Relaxed structures: K2NiF4

One point defect at a time was put into K2NiF4: F vacancy (next to 1 Ni); K vacancy; H interstitial. The perfect cell has 28 atoms. Its lattice was held, and the atoms relaxed.

K2NiF4 (Fmmm), spin-polarized, relaxed in PBEsol (GPAW):
{"group": "Fmmm", "cell": {"a": 5.637, "b": 5.638, "c": 12.944}, "sites": [["F", "8e", 0.25, 0.25, 0], ["F", "8i", 0, 0, 0.1537], ["K", "8i", 0, 0, 0.3555], ["Ni", "4a", 0, 0, 0]]}

A neutral F vacancy (next to 1 Ni) in K2NiF4 (Fmmm), 28-atom cell, spin-polarized, relaxed in PBEsol (GPAW):
27
Lattice="1.9931 -1.9931 6.4719 0.0005 7.973 0 -7.973 -0.0005 0" pbc="T T T"
Ni -3.98 3.985 0.013
Ni 0.001 7.967 0.013
F -0.007 2.034 0.058
F -6.02 3.994 0.058
F -1.946 3.986 0.125
Ni 0.002 3.985 0.117
F 0.001 5.933 0.125
K -5.91 1.924 1.76
K -2.062 1.921 1.862
K -5.907 6.048 1.862
K -2.062 6.048 1.887
F -3.988 0.002 1.958
F 0.003 0 1.999
F -3.987 3.983 1.999
F -6.044 2.057 4.2
F -1.951 5.938 4.439
F -1.968 2.019 4.486
F -6.005 5.954 4.486
K -4.067 0.08 4.609
K 0.07 0.076 4.603
K -4.063 3.916 4.603
K 0.066 3.921 4.708
F -1.979 -0.003 6.411
F -3.984 5.965 6.411
Ni -1.987 5.974 6.413
F -1.988 3.983 6.47
F 0.004 5.975 6.47

A neutral K vacancy in K2NiF4 (Fmmm), 28-atom cell, spin-polarized, relaxed in PBEsol (GPAW):
27
Lattice="1.9931 -1.9931 6.4719 0.0005 7.973 0 -7.973 -0.0005 0" pbc="T T T"
F -1.992 0.045 0.008
F -0.005 1.991 0.023
F -5.977 3.992 0.023
F -4.031 5.978 0.008
Ni -3.974 7.961 0
F -5.981 -0.002 0.066
F -3.985 1.994 0.066
F -0.028 4.015 1.85
K -1.96 5.946 1.846
F -3.957 -0.029 1.947
F -0.025 -0.024 1.94
K -6.032 2.045 1.927
K -1.947 2.045 1.935
F -3.962 4.011 1.94
K -6.031 5.933 1.935
F -5.866 1.879 4.493
F -2.101 1.88 4.526
F -5.866 6.087 4.526
F -2.098 6.085 4.543
K -3.976 -0.011 4.59
K -0.017 -0.028 4.587
K -3.958 4.004 4.587
F -0.005 1.95 6.431
Ni -5.994 2.007 6.407
Ni -1.983 2.004 6.448
F -5.936 3.991 6.431
Ni 1.983 5.969 6.448

A neutral H interstitial in K2NiF4 (Fmmm), 28-atom cell, spin-polarized, relaxed in PBEsol (GPAW):
29
Lattice="1.9931 -1.9931 6.4719 0.0005 7.973 0 -7.973 -0.0005 0" pbc="T T T"
F -5.927 0.005 0
F -7.866 1.989 0.042
F -3.891 5.93 0.045
F -7.891 5.987 0.012
Ni -7.877 3.983 0.056
F -5.785 3.985 0.291
H -5.124 3.992 1.43
K -1.926 1.958 1.757
K -1.915 6.013 1.854
F -3.955 -0.017 1.994
F 0.005 -0.008 2.022
K -6.023 1.752 1.976
F 0.044 4.014 2.035
K -6.043 6.213 1.953
F -4.63 3.996 2.343
F -2.074 2.044 4.19
F -5.808 1.943 4.541
F -5.933 6.038 4.477
F -1.935 5.958 4.46
K -3.882 0.003 4.611
K 0.049 -0.014 4.635
K 0.092 3.992 4.592
K -3.892 3.964 4.746
Ni -1.824 1.991 6.252
F 0.089 1.995 6.445
Ni -5.927 -1.987 6.461
F -1.925 0.037 6.463
Ni -1.932 5.969 6.462
F 0.063 5.967 6.451
